Relaxed structures: ScAlN2

Biaxial strain was applied to ScAlN2 in the (0001) plane. Positive strain is tensile. Indices refer to the conventional cell of the ordered crystal (R-3m). On the cubic axes of the simpler crystal in which Al and Sc aren't told apart, (0001) is of the type {111}. The atoms and the rest of the lattice relaxed, so that the only stress is the imposed one.

ScAlN2 (R-3m), -0.8% biaxial strain in the (0001) plane, relaxed in AM05 (VASP):
{"group": "R-3m", "cell": {"a": 3.008, "c": 14.734}, "sites": [["Al", "3b", 0, 0, 0.5], ["N", "6c", 0, 0, 0.2434], ["Sc", "3a", 0, 0, 0]]}

ScAlN2 (R-3m), -1.6% biaxial strain in the (0001) plane, relaxed in AM05 (VASP):
{"group": "R-3m", "cell": {"a": 2.983, "c": 14.778}, "sites": [["Al", "3b", 0, 0, 0.5], ["N", "6c", 0, 0, 0.2433], ["Sc", "3a", 0, 0, 0]]}

ScAlN2 (R-3m), -2.4% biaxial strain in the (0001) plane, relaxed in PBEsol (Quantum ESPRESSO):
{"group": "R-3m", "cell": {"a": 2.957, "c": 14.807}, "sites": [["Al", "3b", 0, 0, 0.5], ["N", "6c", 0, 0, 0.2433], ["Sc", "3a", 0, 0, 0]]}

ScAlN2 (R-3m), -2.4% biaxial strain in the (0001) plane, relaxed in AM05 (VASP):
{"group": "R-3m", "cell": {"a": 2.959, "c": 14.822}, "sites": [["Al", "3b", 0, 0, 0.5], ["N", "6c", 0, 0, 0.2432], ["Sc", "3a", 0, 0, 0]]}

ScAlN2 (R-3m), -2.4% biaxial strain in the (0001) plane, other dimensions held, relaxed in PBEsol (Quantum ESPRESSO):
{"group": "R-3m", "cell": {"a": 2.957, "c": 14.676}, "sites": [["Al", "3b", 0, 0, 0.5], ["N", "6c", 0, 0, 0.2433], ["Sc", "3a", 0, 0, 0]]}

ScAlN2 (R-3m), -2.4% biaxial strain in the (0001) plane, other dimensions held, relaxed in AM05 (VASP):
{"group": "R-3m", "cell": {"a": 2.959, "c": 14.69}, "sites": [["Al", "3b", 0, 0, 0.5], ["N", "6c", 0, 0, 0.2432], ["Sc", "3a", 0, 0, 0]]}
